Crystal record: Sr2Au3Ag (Fmmm)

The starting structure is a calculated one from the Open Quantum Materials Database.

We optimised the atoms and lattice with plane-wave r2SCAN in VASP, keeping the symmetry. For comparison we relaxed it with PBEsol (VASP) and the machine-learned potential PET-OMat-S.

Computing times, on virtual CPUs of a shared Intel Xeon server
Method | k-points | One run
r2SCAN (VASP) | 5×5×5 | not given
r2SCAN (GPAW) | 5×5×5 | 34 min on 8 CPUs
PBEsol (VASP) | 5×5×5 | not given
TM (VASP) | 5×5×5 | not given
PET-OMat-S | n/a | under 1 s on 1 CPU
One run is the wall time to compute the 12-atom cell from scratch, at fixed geometry with those k-points, plus any analysis of its bands, orbitals and charges, which differs between methods.

The density of states is a broadened average over interpolated bands, and can be 20% or more from the value at the Fermi level itself.

data_Sr2Au3Ag
_symmetry_space_group_name_H-M 'Fmmm'
_symmetry_Int_Tables_number 69
_cell_length_a 7.81
_cell_length_b 9.521
_cell_length_c 16.526
_cell_angle_alpha 90
_cell_angle_beta 90
_cell_angle_gamma 90
loop_
_atom_site_label
_atom_site_fract_x
_atom_site_fract_y
_atom_site_fract_z
Sr1 0.25 0.25 0.25
Sr2 0.2485 0 0
Ag1 0 0 0.3333
Au1 0 0 0.168
Au2 0 0.2523 0.0839

At 0 K, PET-OMat-S finds a vibration that is very soft or unstable.

Property | r2SCAN | PBEsol | PET-OMat-S
Formation energy (eV/atom) | −0.687 | −0.581 | −0.651
Volume per atom (Å³) | 25.60 | 24.65 | 26.40
Density of states within 0.4 eV of E_F (states/eV per atom) | 0.34 | 0.35 | n/a

It has no band gap in r2SCAN.